Relaxed structures: MgLaPd4In2

In MgLaPd4In2, one Mg atom in 4 was replaced by Li, Cd or Pb. All runs used one cell of 32 atoms, in which the atoms and the lattice relaxed.

MgLaPd4In2 (R-3m), relaxed in PBEsol:
{"group": "R-3m", "cell": {"a": 4.535, "c": 25.612}, "sites": [["In", "6c", 0, 0, 0.24], ["La", "3a", 0, 0, 0], ["Mg", "3b", 0, 0, 0.5], ["Pd", "6c", 0, 0, 0.1296], ["Pd", "6c", 0, 0, 0.3984]]}

MgLaPd4In2 (R-3m), relaxed in HSE06:
{"group": "R-3m", "cell": {"a": 4.591, "c": 25.772}, "sites": [["In", "6c", 0, 0, 0.2393], ["La", "3a", 0, 0, 0], ["Mg", "3b", 0, 0, 0.5], ["Pd", "6c", 0, 0, 0.1293], ["Pd", "6c", 0, 0, 0.399]]}

Li substituting for Mg in MgLaPd4In2 (R-3m), 1 in 4, relaxed in r2SCAN:
{"group": "R-3m", "cell": {"a": 9.098, "c": 26.014}, "sites": [["In", "6c", 0, 0, 0.2391], ["In", "18h", 0.0015, 0.5007, 0.2379], ["La", "3a", 0, 0, 0], ["La", "9e", 0, 0.5, 0], ["Li", "3b", 0, 0, 0.5], ["Mg", "9d", 0, 0.5, 0.5], ["Pd", "6c", 0, 0, 0.1306], ["Pd", "6c", 0, 0, 0.4031], ["Pd", "18h", 0.0009, 0.5005, 0.6004], ["Pd", "18h", 0.0012, 0.5006, 0.8697]]}

Li substituting for Mg in MgLaPd4In2 (R-3m), 1 in 4, relaxed in PBEsol:
{"group": "R-3m", "cell": {"a": 9.079, "c": 25.363}, "sites": [["In", "6c", 0, 0, 0.2599], ["In", "18h", 0.0015, 0.5007, 0.7392], ["La", "3b", 0, 0, 0.5], ["La", "9d", 0, 0.5, 0.5], ["Li", "3a", 0, 0, 0], ["Mg", "9e", 0, 0.5, 0], ["Pd", "6c", 0, 0, 0.0985], ["Pd", "6c", 0, 0, 0.3711], ["Pd", "18h", 0.0007, 0.5004, 0.3711], ["Pd", "18h", 0.0008, 0.5004, 0.1024]]}

Li substituting for Mg in MgLaPd4In2 (R-3m), 1 in 4, relaxed in HSE06:
{"group": "R-3m", "cell": {"a": 9.187, "c": 25.587}, "sites": [["In", "6c", 0, 0, 0.2603], ["In", "18h", 0.0018, 0.5009, 0.7383], ["La", "3b", 0, 0, 0.5], ["La", "9d", 0, 0.5, 0.5], ["Li", "3a", 0, 0, 0], ["Mg", "9e", 0, 0.5, 0], ["Pd", "6c", 0, 0, 0.0977], ["Pd", "6c", 0, 0, 0.3713], ["Pd", "18h", 0.0012, 0.5006, 0.1016], ["Pd", "18h", 0.0021, 0.5011, 0.3717]]}

Cd substituting for Mg in MgLaPd4In2 (R-3m), 1 in 4, relaxed in r2SCAN:
{"group": "R-3m", "cell": {"a": 9.112, "c": 26.235}, "sites": [["Cd", "3b", 0, 0, 0.5], ["In", "6c", 0, 0, 0.2385], ["In", "18h", 0.0003, 0.5002, 0.7607], ["La", "3a", 0, 0, 0], ["La", "9e", 0, 0.5, 0], ["Mg", "9d", 0, 0.5, 0.5], ["Pd", "6c", 0, 0, 0.1306], ["Pd", "6c", 0, 0, 0.3973], ["Pd", "18h", 0.0002, 0.5001, 0.4004], ["Pd", "18h", 0.0024, 0.5012, 0.8693]]}

Cd substituting for Mg in MgLaPd4In2 (R-3m), 1 in 4, relaxed in PBEsol:
{"group": "R-3m", "cell": {"a": 9.084, "c": 25.614}, "sites": [["Cd", "3b", 0, 0, 0.5], ["In", "6c", 0, 0, 0.2397], ["In", "18h", 0.0002, 0.5001, 0.7596], ["La", "3a", 0, 0, 0], ["La", "9e", 0, 0.5, 0], ["Mg", "9d", 0, 0.5, 0.5], ["Pd", "6c", 0, 0, 0.1292], ["Pd", "6c", 0, 0, 0.3955], ["Pd", "18h", 0.0002, 0.5001, 0.3986], ["Pd", "18h", 0.0017, 0.5009, 0.8708]]}

Cd substituting for Mg in MgLaPd4In2 (R-3m), 1 in 4, relaxed in HSE06:
{"group": "R-3m", "cell": {"a": 9.207, "c": 25.723}, "sites": [["Cd", "3b", 0, 0, 0.5], ["In", "6c", 0, 0, 0.2392], ["In", "18h", 0, 0.5, 0.7603], ["La", "3a", 0, 0, 0], ["La", "9e", 0, 0.5, 0], ["Mg", "9d", 0, 0.5, 0.5], ["Pd", "6c", 0, 0, 0.1285], ["Pd", "6c", 0, 0, 0.3951], ["Pd", "18h", 0.0001, 0.5, 0.601], ["Pd", "18h", 0.0026, 0.5013, 0.8716]]}

Pb substituting for Mg in MgLaPd4In2 (R-3m), 1 in 4, relaxed in r2SCAN:
{"group": "R-3m", "cell": {"a": 9.135, "c": 26.393}, "sites": [["In", "6c", 0, 0, 0.2393], ["In", "18h", 0.0042, 0.5021, 0.7587], ["La", "3a", 0, 0, 0], ["La", "9e", 0, 0.5, 0], ["Mg", "9d", 0, 0.5, 0.5], ["Pb", "3b", 0, 0, 0.5], ["Pd", "6c", 0, 0, 0.1321], ["Pd", "6c", 0, 0, 0.3958], ["Pd", "18h", 0.0009, 0.5004, 0.4005], ["Pd", "18h", 0.0046, 0.5023, 0.869]]}

Pb substituting for Mg in MgLaPd4In2 (R-3m), 1 in 4, relaxed in PBEsol:
{"group": "R-3m", "cell": {"a": 9.101, "c": 25.817}, "sites": [["In", "6c", 0, 0, 0.2403], ["In", "18h", 0.0038, 0.5019, 0.7578], ["La", "3a", 0, 0, 0], ["La", "9e", 0, 0.5, 0], ["Mg", "9d", 0, 0.5, 0.5], ["Pb", "3b", 0, 0, 0.5], ["Pd", "6c", 0, 0, 0.1307], ["Pd", "6c", 0, 0, 0.3942], ["Pd", "18h", 0.0008, 0.5004, 0.3988], ["Pd", "18h", 0.004, 0.502, 0.8704]]}

Pb substituting for Mg in MgLaPd4In2 (R-3m), 1 in 4, relaxed in HSE06:
{"group": "R-3m", "cell": {"a": 9.193, "c": 26.113}, "sites": [["In", "6c", 0, 0, 0.2609], ["In", "18h", 0.0037, 0.5019, 0.2584], ["La", "3b", 0, 0, 0.5], ["La", "9d", 0, 0.5, 0.5], ["Mg", "9e", 0, 0.5, 0], ["Pb", "3a", 0, 0, 0], ["Pd", "6c", 0, 0, 0.1052], ["Pd", "6c", 0, 0, 0.3696], ["Pd", "18h", 0.0007, 0.5003, 0.8997], ["Pd", "18h", 0.0037, 0.5019, 0.3702]]}
